Relaxed structures: MgF2

One point defect at a time was put into MgF2: F vacancy; Mg vacancy. The perfect cell has 24 atoms. Its lattice was held, and the atoms relaxed.

A neutral F vacancy in MgF2 (P42/mnm), 24-atom cell, spin-polarized, relaxed in r2SCAN:
{"group": "Imm2", "cell": {"a": 6.537, "b": 12.183, "c": 6.537}, "sites": [["F", "2a", 0, 0, 0.3028], ["F", "2a", 0, 0, 0.697], ["F", "2b", 0, 0.5, 0.3047], ["F", "4d", 0, 0.2487, 0.6971], ["F", "4d", 0, 0.2499, 0.3029], ["F", "8e", 0.1969, 0.3752, 0], ["F", "8e", 0.197, 0.1253, 0.0001], ["Mg", "2a", 0, 0, 0], ["Mg", "2b", 0, 0.5, 0.9983], ["Mg", "4d", 0, 0.1247, 0.4994], ["Mg", "4d", 0, 0.2501, 0.9999], ["Mg", "4d", 0, 0.3744, 0.5008]]}

A neutral Mg vacancy in MgF2 (P42/mnm), 24-atom cell, spin-polarized, relaxed in r2SCAN (doubtful: the cell, or its vacuum, may be too small for this result):
{"group": "Immm", "cell": {"a": 6.537, "b": 6.537, "c": 12.183}, "sites": [["F", "4g", 0, 0.1589, 0], ["F", "4h", 0, 0.1999, 0.5], ["F", "8l", 0, 0.1982, 0.2556], ["F", "8m", 0.1978, 0.5, 0.3735], ["F", "8m", 0.2048, 0.5, 0.1349], ["Mg", "2b", 0, 0.5, 0.5], ["Mg", "4i", 0, 0, 0.1379], ["Mg", "4i", 0, 0, 0.3804], ["Mg", "4j", 0, 0.5, 0.2485]]}
